Relaxed structures: CrPO5

In CrPO5, one Cr atom in 4 was replaced by V, Mo or W. All runs used one cell of 28 atoms, in which the atoms and the lattice relaxed.

CrPO5 (Cc), spin-polarized, relaxed in HSE06:
{"group": "Cc", "cell": {"a": 7.18, "b": 6.929, "c": 7.342, "beta": 110.31}, "sites": [["Cr", "4a", 0.0084, 0.2183, 0.0073], ["O", "4a", 0.0605, 0.4777, 0.0628], ["O", "4a", 0.0906, 0.2544, 0.797], ["O", "4a", 0.1783, 0.1242, 0.1656], ["O", "4a", 0.3103, 0.2548, 0.6114], ["O", "4a", 0.3632, 0.4931, 0.3685], ["P", "4a", 0.2079, 0.3914, 0.713]]}

V substituting for Cr in CrPO5 (Cc), 1 in 4, spin-polarized, relaxed in HSE06:
28
Lattice="0.024 6.9571 0.013 -7.1875 -0.0253 -0.296 0.6799 -3.4641 6.904" pbc="T T T"
Cr -7.145 1.498 -0.246
V -3.557 5.011 -0.092
O -6.965 3.29 0.175
O -3.38 -0.154 0.321
O -5.304 5.116 0.513
O -1.689 1.672 0.677
O -6.385 0.84 0.88
O -2.8 4.359 1.075
P -6.325 4.207 1.22
P -2.718 0.763 1.365
O -3.796 1.716 1.893
O -0.195 5.204 2.049
O -5.645 3.418 2.324
O -2.054 -0.034 2.471
Cr -4.989 1.947 3.291
Cr -1.432 -1.536 3.417
O -4.783 0.144 3.66
O -1.183 3.619 3.803
O -6.706 1.75 3.934
O -3.151 -1.726 4.065
O -4.22 2.585 4.424
O -0.669 -0.9 4.555
P -4.158 -0.766 4.726
P -0.538 2.733 4.875
O -5.243 -1.687 5.289
O -1.605 1.814 5.464
O -3.451 0.042 5.805
O 0.144 3.565 5.947

V substituting for Cr in CrPO5 (Cc), 1 in 4, spin-polarized, relaxed in PBEsol:
28
Lattice="0.0222 6.9014 0.0004 -7.2071 -0.023 -0.1321 0.5388 -3.4481 6.5763" pbc="T T T"
Cr -7.182 1.529 -0.105
V -3.573 5.009 -0.034
O -6.977 3.345 0.176
O -3.386 -0.074 0.252
O -5.321 5.172 0.601
O -1.699 1.763 0.689
O -6.408 0.963 1.103
O -2.793 4.468 1.221
P -2.753 0.839 1.338
P -6.37 4.256 1.267
O -3.846 1.804 1.845
O -0.233 5.263 1.914
O -5.74 3.439 2.4
O -2.134 0.021 2.474
Cr -5.092 1.888 3.228
Cr -1.536 -1.576 3.262
O -4.86 0.066 3.47
O -1.257 3.502 3.512
O -3.25 -1.822 3.942
O -6.806 1.627 3.887
O -4.314 2.441 4.441
O -0.766 -1.036 4.486
P -4.275 -0.849 4.572
P -0.647 2.619 4.622
O -5.38 -1.783 5.11
O -1.729 1.69 5.195
O -3.6 -0.034 5.687
O -0.014 3.465 5.734

V substituting for Cr in CrPO5 (Cc), 1 in 4, spin-polarized, relaxed in r2SCAN:
28
Lattice="0.0179 6.8672 -0.0014 -7.2064 -0.0183 -0.1235 0.5334 -3.433 6.5579" pbc="T T T"
Cr -7.179 1.52 -0.092
V -3.573 4.98 -0.03
O -6.966 3.344 0.18
O -3.373 -0.063 0.251
O -5.322 5.164 0.606
O -1.701 1.765 0.688
O -6.408 0.956 1.112
O -2.799 4.437 1.219
P -2.753 0.849 1.333
P -6.371 4.254 1.266
O -3.848 1.799 1.84
O -0.236 5.242 1.906
O -5.743 3.444 2.396
O -2.138 0.038 2.466
Cr -5.096 1.886 3.226
Cr -1.535 -1.562 3.26
O -4.866 0.057 3.47
O -1.264 3.476 3.51
O -3.254 -1.813 3.935
O -6.815 1.62 3.877
O -4.323 2.44 4.434
O -0.77 -1.017 4.477
P -4.285 -0.858 4.562
P -0.658 2.59 4.609
O -5.384 -1.788 5.096
O -1.736 1.663 5.175
O -3.622 -0.048 5.679
O -0.032 3.425 5.723

Mo substituting for Cr in CrPO5 (Cc), 1 in 4, spin-polarized, relaxed in HSE06:
28
Lattice="0.0281 7.0842 0.0078 -7.2013 -0.0306 -0.1173 0.5211 -3.5309 6.6521" pbc="T T T"
Cr -7.139 1.523 -0.041
O -3.474 -0.035 0.275
O -6.992 3.318 0.363
O -5.441 5.226 0.538
O -1.694 1.696 0.678
O -6.402 0.89 1.117
O -2.901 4.605 1.119
P -2.765 0.839 1.359
P -6.392 4.306 1.373
O -3.807 1.79 1.92
O -0.277 5.319 1.945
O -2.152 -0.057 2.417
O -5.626 3.652 2.486
Cr -1.549 -1.599 3.301
Cr -5.047 1.94 3.319
O -4.906 0.049 3.611
O -1.283 3.672 3.612
O -6.813 1.793 3.893
O -3.255 -1.819 3.991
O -0.78 -0.997 4.457
P -4.289 -0.879 4.627
O -4.218 2.382 4.658
P -0.595 2.79 4.654
O -5.34 -1.771 5.286
O -1.663 1.865 5.282
O -3.538 -0.067 5.723
O 0.045 3.623 5.748
Mo -3.172 1.677 6.451

Mo substituting for Cr in CrPO5 (Cc), 1 in 4, spin-polarized, relaxed in PBEsol:
28
Lattice="0.0438 7.053 0.005 -7.208 -0.0467 0.009 0.4011 -3.5165 6.4426" pbc="T T T"
Cr -7.155 1.548 0.053
O -3.463 -0.005 0.272
O -7.012 3.372 0.36
O -1.693 1.749 0.707
O -5.405 5.242 0.666
O -6.358 1.001 1.285
O -2.826 4.648 1.265
P -2.778 0.889 1.37
P -6.429 4.326 1.42
O -3.844 1.866 1.888
O -0.282 5.38 1.89
O -2.213 0 2.476
O -5.718 3.592 2.55
Cr -1.634 -1.631 3.218
Cr -5.168 1.888 3.216
O -1.326 3.594 3.439
O -4.957 0.003 3.457
O -3.341 -1.891 3.931
O -6.888 1.673 3.896
O -0.852 -1.109 4.45
P -4.383 -0.92 4.528
P -0.669 2.713 4.518
O -4.333 2.272 4.56
O -1.764 1.786 5.125
O -5.463 -1.815 5.158
O -0.04 3.534 5.639
O -3.66 -0.1 5.653
Mo -3.257 1.665 6.336

Mo substituting for Cr in CrPO5 (Cc), 1 in 4, spin-polarized, relaxed in r2SCAN:
28
Lattice="0.0256 6.994 -0.0017 -7.2243 -0.0276 -0.0034 0.4221 -3.4944 6.4515" pbc="T T T"
Cr -7.164 1.542 0.052
O -3.432 0.025 0.255
O -6.992 3.363 0.323
O -5.45 5.258 0.639
O -1.682 1.77 0.724
O -2.89 4.609 1.239
O -6.391 0.995 1.274
P -2.773 0.905 1.365
P -6.446 4.326 1.397
O -0.322 5.324 1.849
O -3.85 1.852 1.88
O -2.212 0.017 2.465
O -5.741 3.619 2.527
Cr -1.623 -1.612 3.216
Cr -5.168 1.874 3.223
O -1.33 3.549 3.437
O -4.965 -0.027 3.485
O -3.318 -1.878 3.949
O -6.901 1.674 3.898
O -0.827 -1.081 4.424
P -4.381 -0.938 4.541
P -0.682 2.672 4.513
O -4.322 2.299 4.575
O -1.764 1.744 5.119
O -5.447 -1.847 5.168
O -0.087 3.509 5.64
O -3.683 -0.123 5.674
Mo -3.276 1.661 6.316

W substituting for Cr in CrPO5 (Cc), 1 in 4, spin-polarized, relaxed in HSE06:
28
Lattice="0.0253 7.0996 0.0023 -7.1956 -0.0278 -0.077 0.4864 -3.5436 6.6012" pbc="T T T"
Cr -7.144 1.542 -0.004
O -3.488 -0.024 0.279
O -7.006 3.338 0.385
O -5.428 5.226 0.57
O -1.709 1.703 0.67
O -6.411 0.919 1.162
O -2.852 4.659 1.186
P -2.776 0.853 1.362
P -6.396 4.32 1.397
O -3.822 1.802 1.923
O -0.271 5.344 1.926
O -2.162 -0.038 2.422
O -5.645 3.652 2.511
Cr -1.591 -1.63 3.248
Cr -5.065 1.938 3.318
O -4.92 0.05 3.607
O -1.315 3.649 3.553
O -6.827 1.786 3.901
O -3.291 -1.837 3.971
O -0.826 -1.051 4.419
P -4.308 -0.89 4.615
P -0.62 2.787 4.605
O -4.232 2.381 4.663
O -1.681 1.862 5.249
O -5.362 -1.768 5.284
O -3.543 -0.076 5.706
O 0.016 3.633 5.69
W -3.19 1.676 6.423

W substituting for Cr in CrPO5 (Cc), 1 in 4, spin-polarized, relaxed in PBEsol:
28
Lattice="0.0358 7.0804 0.0003 -7.1982 -0.0385 0.0448 0.3722 -3.5351 6.4062" pbc="T T T"
Cr -7.158 1.574 0.085
O -3.482 -0.001 0.28
O -7.027 3.396 0.389
O -1.711 1.753 0.698
O -5.396 5.248 0.688
O -6.371 1.03 1.322
O -2.792 4.714 1.31
P -2.79 0.897 1.376
P -6.433 4.348 1.444
O -3.856 1.874 1.895
O -0.279 5.408 1.875
O -2.216 0.013 2.481
O -5.728 3.607 2.573
Cr -1.668 -1.661 3.17
Cr -5.182 1.893 3.22
O -1.358 3.584 3.397
O -4.968 0.009 3.467
O -3.367 -1.902 3.924
O -6.898 1.682 3.913
O -0.884 -1.159 4.414
P -4.395 -0.926 4.526
P -0.691 2.723 4.481
O -4.337 2.285 4.576
O -1.779 1.797 5.111
O -5.474 -1.807 5.174
O -3.655 -0.102 5.646
O -0.065 3.556 5.594
W -3.28 1.671 6.307

W substituting for Cr in CrPO5 (Cc), 1 in 4, spin-polarized, relaxed in r2SCAN:
28
Lattice="0.0172 7.013 -0.0082 -7.2154 -0.0192 0.0333 0.3928 -3.5103 6.4127" pbc="T T T"
Cr -7.171 1.569 0.082
O -3.447 0.028 0.262
O -7.007 3.39 0.345
O -1.701 1.776 0.714
O -5.433 5.26 0.668
O -6.402 1.034 1.312
O -2.846 4.668 1.288
P -2.784 0.914 1.369
P -6.449 4.345 1.421
O -0.314 5.35 1.836
O -3.862 1.859 1.886
O -2.215 0.032 2.469
O -5.755 3.625 2.548
Cr -1.659 -1.641 3.167
Cr -5.185 1.873 3.224
O -1.361 3.532 3.394
O -4.977 -0.025 3.486
O -3.347 -1.891 3.941
O -6.913 1.675 3.916
O -0.864 -1.128 4.389
P -4.396 -0.946 4.534
P -0.707 2.671 4.476
O -4.334 2.313 4.583
O -1.784 1.745 5.098
O -5.465 -1.839 5.175
O -0.116 3.518 5.597
O -3.687 -0.12 5.662
W -3.296 1.66 6.292
